Crystal record: Sr3Cu2O5 (Cmmm)

Sr3Cu2O5 was derived from Sr3Fe2O5 (Cmmm) by replacing Fe by Cu.

How was it computed?
r2SCAN: meta-GGA DFT (VASP), gave the structure
SevenNet-l3i5: machine-learned potential, relaxed for itself

Computing times, on virtual CPUs of a shared AMD EPYC server
Method | k-points | One run
r2SCAN (VASP) | 10×9×9 | not given
r2SCAN (GPAW) | 10×9×9 | 20 min on 8 CPUs
HSE06 (VASP) | 6×5×5 | not given
SevenNet-l3i5 | n/a | under 1 s on 1 CPU
PBEsol+DMFT (w2dynamics) | 10×10×10 | not given
One run is the wall time to compute the 10-atom cell from scratch, at fixed geometry with those k-points, plus any analysis of its bands, orbitals and charges, which differs between methods. DMFT's k-points and times are for primitive cells, which can have fewer atoms, and one run covers its bands and all the iterations of its loop.

A machine-learned potential finds that this structure, once disturbed, distorts and gains at least 67 meV per atom. The density of states is a broadened average over interpolated bands, and can be 20% or more from the value at the Fermi level itself.

What does the calculation predict?
Method | Formation energy (eV/atom) | Volume per atom (Å³) | Density of states at E_F (states/eV per atom)
r2SCAN | −2.113 | 13.80 | 0.21
SevenNet-l3i5 | n/a | 14.35 | n/a

It has no band gap in r2SCAN, and the states at the Fermi level are mainly Cu d and O p. Dynamical mean-field theory (PBEsol+DMFT in w2dynamics; U = 9.4 eV and J = 0.98 eV on Cu d; a static U of 8 eV on O p) describes the paramagnet at 600 K. Such results depend on U and J, and some true Mott insulators stay metals. The paramagnet is a Fermi liquid. It has a mass enhancement of 2.0 and no large unscreened d moment.

What is known of its stability?
At 0 K, SevenNet-l3i5 finds it unstable, with imaginary vibration at the zone centre (down to 36i cm⁻¹).

Where are the atoms?
The crystal is orthorhombic (Cmmm). Its primitive cell in JSON:
{"lattice_angstrom": [[0.0, 0.0, -3.3713], [-3.9753, 0.0, 0.0], [-1.9876, 10.2985, 0.0]], "species": ["O", "O", "O", "O", "O", "Cu", "Cu", "Sr", "Sr", "Sr"], "fractional": [[0.5, 0.5, 0.0], [0.5, 0.9047, 0.1907], [0.5, 0.0953, 0.8093], [0.5, 0.6895, 0.621], [0.5, 0.3105, 0.379], [0.5, 0.595, 0.81], [0.5, 0.405, 0.19], [0.0, 0.0, 0.0], [0.0, 0.815, 0.3701], [0.0, 0.185, 0.6299]]}